CuAg2SbTe4 (Cmmm)

This crystal was derived from Ag3SbTe4 (C2/m) by replacing 33.3% of the Ag by Cu in an ordered pattern.

How was it computed?
Structure relaxed by r2SCAN in our DFT code. Relaxed separately: the hybrid HSE06 (our DFT code), PBEsol (our DFT code) and the machine-learned potential MACE-MPA-0.

Computing times, on virtual CPUs of a shared AMD EPYC server
Method | k-points | One run
r2SCAN (our DFT code) | 5×5×8 | 73 s on 1 CPU
r2SCAN (VASP) | 5×5×8 | not given
PBEsol (our DFT code) | 5×5×8 | 41 s on 1 CPU
r2SCAN (our DFT code, second run) | 5×5×8 | 44 s on 1 CPU
MS0 (VASP) | 5×5×8 | not given
HSE06 (our DFT code) | 4×4×7 | 59 s on 4 CPUs
HSE12 (our DFT code) | 4×4×7 | 61 s on 4 CPUs
MACE-MPA-0 | n/a | under 1 s on 1 CPU
One run is the wall time to compute the 8-atom cell from scratch, at fixed geometry with those k-points, plus any analysis of its bands, orbitals and charges, which differs between methods.

A machine-learned potential finds that this structure, once disturbed, distorts and gains at least 5 meV per atom. HSE06 tends to make a metal's bands too wide and its moments too large, so a GGA is often nearer to measurement. The density of states is a broadened average over interpolated bands, and can be 20% or more from the value at the Fermi level itself.

Where are the atoms?
data_CuAg2SbTe4
_symmetry_space_group_name_H-M 'Cmmm'
_symmetry_Int_Tables_number 65
_cell_length_a 8.284
_cell_length_b 11.671
_cell_length_c 4.152
_cell_angle_alpha 90
_cell_angle_beta 90
_cell_angle_gamma 90
loop_
_atom_site_label
_atom_site_fract_x
_atom_site_fract_y
_atom_site_fract_z
Cu1 0 0 0
Ag1 0.25 0.25 0.5
Sb1 0 0.5 0
Te1 0.2281 0 0.5
Te2 0 0.2385 0

What does the calculation predict?
Property | r2SCAN | HSE06 | PBEsol | MACE-MPA-0
Formation energy (eV/atom) | −0.028 | −0.043 | −0.023 | −0.053
Volume per atom (Å³) | 25.09 | 24.97 | 23.99 | 25.66
Bulk modulus (GPa) | n/a | n/a | 73 | 51
Density of states within 0.4 eV of E_F (states/eV per atom) | 0.47 | 0.39 | 0.47 | n/a
Shear modulus (GPa) | n/a | n/a | 26 | 17
Debye temperature from elasticity (K) | n/a | n/a | 209 | 172

It has no band gap in r2SCAN. It has none in HSE06 or HSE12 either.

What is known of its stability?
At 0 K, PBEsol finds no imaginary vibration at the zone centre, though HSE06 finds it unstable, with imaginary vibration at the zone centre (down to 40i cm⁻¹).